Relaxed structures: PtPd2Al

In PtPd2Al, every Al atom was replaced by Zn or Ga. Each began in the structure of PtPd2Al, and the atoms and the lattice relaxed within its symmetry.

PtPd2Al (Fmmm), relaxed in vdW-DF-cx (VASP):
{"group": "Fmmm", "cell": {"a": 7.568, "b": 7.677, "c": 7.985}, "sites": [["Al", "8i", 0, 0, 0.2483], ["Pd", "8f", 0.25, 0.25, 0.25], ["Pd", "8h", 0, 0.2026, 0], ["Pt", "8g", 0.2023, 0, 0.5]]}

PtPd2Al (Fmmm), relaxed in r2SCAN+SOC (our DFT code):
{"group": "Fmmm", "cell": {"a": 7.482, "b": 7.728, "c": 8.091}, "sites": [["Al", "8i", 0, 0, 0.2464], ["Pd", "8f", 0.25, 0.25, 0.25], ["Pd", "8h", 0, 0.1969, 0], ["Pt", "8g", 0.195, 0, 0.5]]}

PtPd2Al (Fmmm), relaxed in HISS (our DFT code):
{"group": "Fmmm", "cell": {"a": 7.366, "b": 7.741, "c": 8.155}, "sites": [["Al", "8i", 0, 0, 0.2446], ["Pd", "8f", 0.25, 0.25, 0.25], ["Pd", "8h", 0, 0.1929, 0], ["Pt", "8g", 0.1899, 0, 0.5]]}

PtPd2Al (Fmmm), relaxed in LDA (SIESTA):
{"group": "Fmmm", "cell": {"a": 7.476, "b": 7.611, "c": 7.877}, "sites": [["Al", "8i", 0, 0, 0.2474], ["Pd", "8f", 0.25, 0.25, 0.25], ["Pd", "8h", 0, 0.2055, 0], ["Pt", "8g", 0.2046, 0, 0.5]]}

PtPd2Zn (started in Pmmm), relaxed in PBEsol (our DFT code):
{"group": "P4/mmm", "cell": {"a": 3.851, "c": 3.861}, "sites": [["Pd", "2e", 0, 0.5, 0.5], ["Pt", "1c", 0.5, 0.5, 0], ["Zn", "1a", 0, 0, 0]]}

PtPd2Zn (started in Pmmm), relaxed in vdW-DF-cx (VASP):
{"group": "P4/mmm", "cell": {"a": 3.861, "c": 3.874}, "sites": [["Pd", "2e", 0, 0.5, 0.5], ["Pt", "1c", 0.5, 0.5, 0], ["Zn", "1a", 0, 0, 0]]}

PtPd2Zn (started in Pmmm), relaxed in r2SCAN+SOC (our DFT code):
{"group": "P4/mmm", "cell": {"a": 3.891, "c": 3.856}, "sites": [["Pd", "2e", 0, 0.5, 0.5], ["Pt", "1c", 0.5, 0.5, 0], ["Zn", "1a", 0, 0, 0]]}

PtPd2Zn (started in Pmmm), relaxed in HSE06 (our DFT code):
{"group": "P4/mmm", "cell": {"a": 3.984, "c": 3.703}, "sites": [["Pd", "2e", 0, 0.5, 0.5], ["Pt", "1c", 0.5, 0.5, 0], ["Zn", "1a", 0, 0, 0]]}

PtPd2Zn (started in Pmmm), relaxed in HISS (our DFT code) (doubtful: it relaxed to a cell whose proportions differ from the given one's by over 8%):
{"group": "P4/mmm", "cell": {"a": 3.987, "c": 3.676}, "sites": [["Pd", "2e", 0, 0.5, 0.5], ["Pt", "1c", 0.5, 0.5, 0], ["Zn", "1a", 0, 0, 0]]}

PtPd2Ga (Fmmm), relaxed in vdW-DF-cx (VASP):
{"group": "Fmmm", "cell": {"a": 7.405, "b": 7.69, "c": 8.231}, "sites": [["Ga", "8i", 0, 0, 0.2447], ["Pd", "8f", 0.25, 0.25, 0.25], ["Pd", "8h", 0, 0.1952, 0], ["Pt", "8g", 0.1919, 0, 0.5]]}

PtPd2Ga (Fmmm), relaxed in r2SCAN+SOC (our DFT code):
{"group": "Fmmm", "cell": {"a": 7.436, "b": 7.711, "c": 8.278}, "sites": [["Ga", "8i", 0, 0, 0.2458], ["Pd", "8f", 0.25, 0.25, 0.25], ["Pd", "8h", 0, 0.1919, 0], ["Pt", "8g", 0.1893, 0, 0.5]]}

PtPd2Ga (Fmmm), relaxed in HSE06 (our DFT code):
{"group": "Fmmm", "cell": {"a": 7.361, "b": 7.747, "c": 8.32}, "sites": [["Ga", "8i", 0, 0, 0.2441], ["Pd", "8f", 0.25, 0.25, 0.25], ["Pd", "8h", 0, 0.1919, 0], ["Pt", "8g", 0.1881, 0, 0.5]]}

PtPd2Ga (Fmmm), relaxed in HISS (our DFT code):
{"group": "Fmmm", "cell": {"a": 7.326, "b": 7.739, "c": 8.311}, "sites": [["Ga", "8i", 0, 0, 0.2443], ["Pd", "8f", 0.25, 0.25, 0.25], ["Pd", "8h", 0, 0.1904, 0], ["Pt", "8g", 0.187, 0, 0.5]]}

PtPd2Ga (Fmmm), relaxed in LDA (SIESTA):
{"group": "Fmmm", "cell": {"a": 7.376, "b": 7.579, "c": 8.117}, "sites": [["Ga", "8i", 0, 0, 0.2456], ["Pd", "8f", 0.25, 0.25, 0.25], ["Pd", "8h", 0, 0.1972, 0], ["Pt", "8g", 0.1949, 0, 0.5]]}

PtPd2Zn (Pmmm), held on the lattice of PtPd2Al, relaxed in r2SCAN (our DFT code):
{"group": "Pmmm", "cell": {"a": 3.777, "b": 3.859, "c": 4.016}, "sites": [["Pd", "1e", 0, 0.5, 0], ["Pd", "1h", 0.5, 0.5, 0.5], ["Pt", "1b", 0.5, 0, 0], ["Zn", "1c", 0, 0, 0.5]]}

PtPd2Zn (Pmmm), held on the lattice of PtPd2Al, relaxed in PBEsol (our DFT code):
{"group": "Pmmm", "cell": {"a": 3.781, "b": 3.823, "c": 3.981}, "sites": [["Pd", "1e", 0, 0.5, 0], ["Pd", "1h", 0.5, 0.5, 0.5], ["Pt", "1b", 0.5, 0, 0], ["Zn", "1c", 0, 0, 0.5]]}

PtPd2Zn (Pmmm), held on the lattice of PtPd2Al, relaxed in vdW-DF-cx (VASP):
{"group": "Pmmm", "cell": {"a": 3.784, "b": 3.839, "c": 3.992}, "sites": [["Pd", "1e", 0, 0.5, 0], ["Pd", "1h", 0.5, 0.5, 0.5], ["Pt", "1b", 0.5, 0, 0], ["Zn", "1c", 0, 0, 0.5]]}

PtPd2Zn (Pmmm), held on the lattice of PtPd2Al, relaxed in r2SCAN+SOC (our DFT code):
{"group": "Pmmm", "cell": {"a": 3.738, "b": 3.864, "c": 4.047}, "sites": [["Pd", "1e", 0, 0.5, 0], ["Pd", "1h", 0.5, 0.5, 0.5], ["Pt", "1b", 0.5, 0, 0], ["Zn", "1c", 0, 0, 0.5]]}

PtPd2Zn (Pmmm), held on the lattice of PtPd2Al, relaxed in HSE06 (our DFT code):
{"group": "Pmmm", "cell": {"a": 3.744, "b": 3.863, "c": 4.039}, "sites": [["Pd", "1e", 0, 0.5, 0], ["Pd", "1h", 0.5, 0.5, 0.5], ["Pt", "1b", 0.5, 0, 0], ["Zn", "1c", 0, 0, 0.5]]}

PtPd2Zn (Pmmm), held on the lattice of PtPd2Al, relaxed in HISS (our DFT code):
{"group": "Pmmm", "cell": {"a": 3.722, "b": 3.864, "c": 4.043}, "sites": [["Pd", "1e", 0, 0.5, 0], ["Pd", "1h", 0.5, 0.5, 0.5], ["Pt", "1b", 0.5, 0, 0], ["Zn", "1c", 0, 0, 0.5]]}
